Relaxed structures: Bi2Te2S

In Bi2Te2S, a fraction x of the Te atoms was replaced by Se. Every composition used one cell of 10 atoms with 4 of these sites, and the atoms and the lattice relaxed.

Bi2Te2S (C2/m), relaxed in HSE06+D3 (VASP):
{"group": "C2/m", "cell": {"a": 7.342, "b": 4.239, "c": 10.41, "beta": 103.57}, "sites": [["Bi", "4i", 0.1097, 0.5, 0.829], ["S", "2a", 0, 0, 0], ["Te", "4i", 0.2185, 0, 0.6548]]}

Bi4Te3SeS2 (Cm), relaxed in rev-vdW-DF2 (VASP):
{"group": "Cm", "cell": {"a": 19.971, "b": 4.237, "c": 7.335, "beta": 97.06}, "sites": [["Bi", "2a", 0.0897, 0.5, 0.1921], ["Bi", "2a", 0.0897, 0, 0.7007], ["Bi", "2a", 0.4116, 0.5, 0.3041], ["Bi", "2a", 0.4137, 0, 0.8044], ["S", "2a", 0.001, 0, 0.0013], ["S", "2a", 0.0025, 0.5, 0.5002], ["Se", "2a", 0.1689, 0.5, 0.8904], ["Te", "2a", 0.1806, 0, 0.393], ["Te", "2a", 0.3207, 0, 0.1033], ["Te", "2a", 0.3215, 0.5, 0.6106]]}

Bi4Te3SeS2 (Cm), relaxed in r2SCAN+D3(BJ) (VASP):
{"group": "Cm", "cell": {"a": 20.273, "b": 4.214, "c": 7.295, "beta": 96.95}, "sites": [["Bi", "2a", 0.0882, 0, 0.7002], ["Bi", "2a", 0.0886, 0.5, 0.1917], ["Bi", "2a", 0.4131, 0.5, 0.3044], ["Bi", "2a", 0.4148, 0, 0.8048], ["S", "2a", 0.001, 0, 0.0007], ["S", "2a", 0.0024, 0.5, 0.501], ["Se", "2a", 0.1648, 0.5, 0.8893], ["Te", "2a", 0.177, 0, 0.3919], ["Te", "2a", 0.3246, 0, 0.1054], ["Te", "2a", 0.3253, 0.5, 0.6107]]}

Bi2TeSeS (C2/m), relaxed in r2SCAN+D3(BJ) (VASP):
{"group": "C2/m", "cell": {"a": 20.126, "b": 4.176, "c": 7.213, "beta": 98.22}, "sites": [["Bi", "4i", 0.1596, 0.5, 0.0506], ["Bi", "4i", 0.1618, 0, 0.545], ["S", "4i", 0.2487, 0.5, 0.7491], ["Se", "4i", 0.0833, 0.5, 0.3514], ["Te", "4i", 0.0695, 0, 0.844]]}

Bi4TeSe3S2 (Cm), relaxed in HSE06+D3 (VASP):
{"group": "Cm", "cell": {"a": 19.88, "b": 4.125, "c": 7.131, "beta": 97.02}, "sites": [["Bi", "2a", 0.0893, 0.5, 0.2], ["Bi", "2a", 0.0905, 0, 0.6942], ["Bi", "2a", 0.4074, 0, 0.8017], ["Bi", "2a", 0.4081, 0.5, 0.3024], ["S", "2a", 0.4976, 0, 0.4987], ["S", "2a", 0.4987, 0.5, 0.0003], ["Se", "2a", 0.1682, 0, 0.3906], ["Se", "2a", 0.329, 0.5, 0.6083], ["Se", "2a", 0.3293, 0, 0.1096], ["Te", "2a", 0.1818, 0.5, 0.8943]]}

Bi4TeSe3S2 (Cm), relaxed in rev-vdW-DF2 (VASP):
{"group": "Cm", "cell": {"a": 19.481, "b": 4.159, "c": 7.197, "beta": 97.13}, "sites": [["Bi", "2a", 0.0918, 0.5, 0.2007], ["Bi", "2a", 0.0921, 0, 0.6942], ["Bi", "2a", 0.4051, 0, 0.8012], ["Bi", "2a", 0.4064, 0.5, 0.3023], ["S", "2a", 0.4974, 0, 0.4997], ["S", "2a", 0.4988, 0.5, 0.9991], ["Se", "2a", 0.1744, 0, 0.3923], ["Se", "2a", 0.3231, 0.5, 0.6052], ["Se", "2a", 0.3238, 0, 0.1097], ["Te", "2a", 0.1871, 0.5, 0.8955]]}

Bi4TeSe3S2 (Cm), relaxed in r2SCAN+D3(BJ) (VASP):
{"group": "Cm", "cell": {"a": 19.766, "b": 4.135, "c": 7.153, "beta": 97.02}, "sites": [["Bi", "2a", 0.0902, 0.5, 0.2001], ["Bi", "2a", 0.0909, 0, 0.6938], ["Bi", "2a", 0.4065, 0, 0.8018], ["Bi", "2a", 0.4076, 0.5, 0.3028], ["S", "2a", 0.4974, 0, 0.4993], ["S", "2a", 0.4987, 0.5, 0.9995], ["Se", "2a", 0.1703, 0, 0.391], ["Se", "2a", 0.3271, 0.5, 0.607], ["Se", "2a", 0.3277, 0, 0.1104], ["Te", "2a", 0.1834, 0.5, 0.8944]]}

Bi2Se2S (C2/m), relaxed in HSE06+D3 (VASP):
{"group": "C2/m", "cell": {"a": 7.075, "b": 4.085, "c": 9.996, "beta": 103.61}, "sites": [["Bi", "4i", 0.1047, 0.5, 0.8131], ["S", "2a", 0, 0, 0], ["Se", "4i", 0.2178, 0, 0.6522]]}

Bi2Se2S (C2/m), relaxed in rev-vdW-DF2 (VASP):
{"group": "C2/m", "cell": {"a": 7.135, "b": 4.119, "c": 9.792, "beta": 104.05}, "sites": [["Bi", "4i", 0.1029, 0.5, 0.8084], ["S", "2a", 0, 0, 0], ["Se", "4i", 0.2134, 0, 0.6395]]}
